Relaxed structures: Al6PAs5

In Al6PAs5, one Al atom in 18 (site 3 of 4) was replaced by Zn or Ga. All runs used one cell of 36 atoms, in which the atoms and the lattice relaxed.

Zn substituting for Al (site 3 of 4) in Al6PAs5 (Cm), 1 in 18, relaxed in PBEsol (VASP):
36
Lattice="1.1459 -5.9756 6.5061 1.1459 5.9756 6.5061 -9.2429 0 6.5195" pbc="T T T"
P -0.007 0 0.804
Al 0.016 0 3.19
As -1.157 -1.971 4.079
As -4.629 0 4.086
As -1.157 1.971 4.079
Al -1.166 -1.94 6.542
Al -4.575 0 6.545
Al -1.166 1.94 6.542
As -2.318 -3.977 7.318
As -5.784 -2.004 7.314
As 1.156 -1.977 7.301
P -2.318 0 7.326
As -5.784 2.004 7.314
As 1.156 1.977 7.301
As -2.318 3.977 7.318
Al 1.14 -2.003 9.74
Al -2.319 0 9.71
Al 1.14 2.003 9.74
Al -2.32 -3.981 9.771
Al -5.802 -1.976 9.771
Al -5.802 1.976 9.771
Al -2.32 3.981 9.771
As -6.939 -3.999 10.581
As -3.484 -1.976 10.584
As -6.955 0 10.607
As -0.015 0 10.57
As -3.484 1.976 10.584
As -6.939 3.999 10.581
Al -6.984 -4.022 13.046
Al -3.509 -1.916 13.049
Al 0.034 0 13.033
Al -3.509 1.916 13.049
Al -6.984 4.022 13.046
Zn -6.86 0 13.057
P -4.639 0 13.835
Al -4.631 0 16.199

Ga substituting for Al (site 3 of 4) in Al6PAs5 (Cm), 1 in 18, relaxed in PBEsol (VASP):
36
Lattice="1.1526 -5.987 6.5174 1.1526 5.987 6.5174 -9.2156 0 6.5165" pbc="T T T"
P -0.001 0 0.817
Al 0.003 0 3.204
As -1.149 -1.981 4.074
As -4.613 0 4.074
As -1.149 1.981 4.074
Al -1.176 -1.94 6.531
Al -4.559 0 6.535
Al -1.176 1.94 6.531
As -2.303 -3.986 7.328
As -5.758 -2.001 7.329
As 1.153 -2.001 7.328
P -2.306 0 7.331
As -5.758 2.001 7.329
As 1.153 2.001 7.328
As -2.303 3.986 7.328
Al -2.302 0 9.719
Al -2.304 -3.989 9.779
Al -5.759 -1.999 9.781
Al 1.154 -1.996 9.78
Al -5.759 1.999 9.781
Al 1.154 1.996 9.78
Al -2.304 3.989 9.779
As -6.908 -4.007 10.592
As -3.452 -1.981 10.593
As -6.913 0 10.594
As -0.004 0 10.595
As -3.452 1.981 10.593
As -6.908 4.007 10.592
Al -6.934 -4.045 13.049
Al -6.934 4.045 13.049
Al -3.482 -1.94 13.05
Ga -6.864 0 13.052
Al 0.052 0 13.056
Al -3.482 1.94 13.05
P -4.614 0 13.847
Al -4.607 0 16.233
